Computed properties of Ca2MnAg3Ge4 (C222)

Ca2MnAg3Ge4 was built from CaAg2Ge2 (I4/mmm) by replacing 25% of the Ag by Mn in an ordered pattern.

r2SCAN: meta-GGA DFT, gave the structure
HSE06: hybrid DFT, relaxed for itself
PBEsol: plane-wave DFT, relaxed for itself

Computing times, on virtual CPUs of a shared Intel Xeon server
Method | k-points | One run
r2SCAN | 7×8×8 | 4.8 min on 6 CPUs
PBEsol | 7×8×8 | 3.6 min on 4 CPUs
HSE06 | 7×8×8 | 5 min on 16 CPUs
PBEsol+DMFT (w2dynamics) | 6×6×6 | not given
One run is the wall time to compute the 10-atom cell from scratch, at fixed geometry with those k-points, plus any analysis of its bands, orbitals and charges, which differs between methods. DMFT's k-points and times are for primitive cells, which can have fewer atoms, and one run covers its bands and all the iterations of its loop.

r2SCAN tends to overstate a metal's moments. The formation energy's elemental references include antiferromagnetic fcc Mn. HSE06 tends to make a metal's bands too wide and its moments too large, so a GGA is often nearer to measurement. The density of states is a broadened average over interpolated bands, and can be 20% or more from the value at the Fermi level itself. Bulk Ca2MnAg3Ge4 was computed with parallel spins. At its relaxed geometry under PBEsol, the lower of two antiparallel starts ends about 20 meV per magnetic atom higher, and no other order was tried. That test may not hold for r2SCAN, which finds much larger moments.

The crystal is orthorhombic (C222). Its primitive cell in fractional coordinates:
a, b, c = 6.051, 6.062, 6.246 Å; α, β, γ = 119.03°, 90°, 90°
Ca 0.993 0 0
Ca 0.507 0.5 0
Ge 0.489 0.899 0.7789
Ge 0.011 0.3799 0.7789
Ge 0.011 0.6201 0.2211
Ge 0.489 0.101 0.2211
Mn 0.25 0 0.5
Ag 0.75 0.5 0.5
Ag 0.25 0.5 0.5
Ag 0.75 0 0.5

Method | Formation energy (eV/atom) | Spin moment per atom (μB) | Volume per atom (Å³) | Density of states within 0.4 eV of E_F (states/eV per atom)
r2SCAN | −0.365 | 0.39 | 20.03 | 0.32
HSE06 | −0.334 | 0.43 | 20.51 | 0.25
PBEsol | −0.335 | 0.28 | 19.19 | 0.38

It has no band gap in r2SCAN. It has none in HSE06 either. Dynamical mean-field theory (PBEsol+DMFT in w2dynamics; U = 6 eV and J = 0.76 eV on Mn d) describes the paramagnet at 600 K. Such results depend on U and J. The paramagnet is a bad metal, in which d electrons of Mn scatter too strongly to form quasiparticles, so it has no mass enhancement. It has unscreened d moments of up to 3.4 μB.

At 0 K, the machine-learned potential SevenNet-l3i5 finds no imaginary vibration in a supercell of 80 atoms. Its r2SCAN energy of mixing from CaAg2Ge2 and CaMn2Ge2 in the I4/mmm structure is −10 meV/atom.